Mg4La2AuAg (Amm2)

Mg4La2AuAg was derived from Mg4La2AuAg (Amm2) by rearranging the Ag and Au atoms into a pattern of space group Amm2.

How was it computed?
VASP relaxed the cell in r2SCAN, with PBE PAW potentials (Mg, Ag, La, Au), a 450 eV cutoff, Gaussian smearing of 0.1 eV. That geometry also served for the hybrid HSE06 (VASP). A copy was also relaxed with PBEsol (VASP).

Computing times, on virtual CPUs of a shared Intel Xeon server
Method | k-points | One run
r2SCAN (VASP) | 4×4×4 | 6.2 min on 16 CPUs
PBEsol (VASP) | 4×4×4 | 3.1 min on 12 CPUs
MS-PBEl (VASP) | 4×4×4 | 8.1 min on 8 CPUs
HSE06 (VASP) | 4×4×4 | 39 min on 16 CPUs
One run is the wall time to compute the 24-atom cell from scratch, at fixed geometry with those k-points, plus any analysis of its bands, orbitals and charges, which differs between methods. HSE06 (VASP) takes its exact exchange from every second k-point along each axis.

HSE06 tends to make a metal's bands too wide and its moments too large, so a GGA is often nearer to measurement. The density of states is a broadened average over interpolated bands, and can be 20% or more from the value at the Fermi level itself.

Where are the atoms?
data_Mg4La2AuAg
_symmetry_space_group_name_H-M 'Amm2'
_symmetry_Int_Tables_number 38
_cell_length_a 8.149
_cell_length_b 13.878
_cell_length_c 10.572
_cell_angle_alpha 90
_cell_angle_beta 90
_cell_angle_gamma 90
loop_
_atom_site_label
_atom_site_fract_x
_atom_site_fract_y
_atom_site_fract_z
Mg1 0.195 0.335 0.0437
Mg2 0.1956 0 0.043
Mg3 0.3063 0.1685 0.2424
Mg4 0.3069 0 0.7419
Ag1 0 0.1675 0.1212
Au1 0 0 0.6229
La1 0 0.3361 0.3335
La2 0 0 0.3364
La3 0.5 0.3307 0.4509
La4 0.5 0 0.4538
Au2 0.5 0.3345 0.1636
Ag2 0.5 0 0.1654

What does the calculation predict?
Property | r2SCAN | HSE06 | PBEsol
Formation energy (eV/atom) | −0.404 | n/a | −0.372
Volume per atom (Å³) | 24.91 | n/a | 24.16
Density of states within 0.4 eV of E_F (states/eV per atom) | 0.60 | 0.49 | 0.64

It has no band gap in r2SCAN. It has none in HSE06 either. PBEsol in the program GPAW has no result, as it didn't converge within the allowed steps.

What is known of its stability?
At 0 K, the machine-learned potential PET-OMat-S finds no imaginary vibration at the zone centre.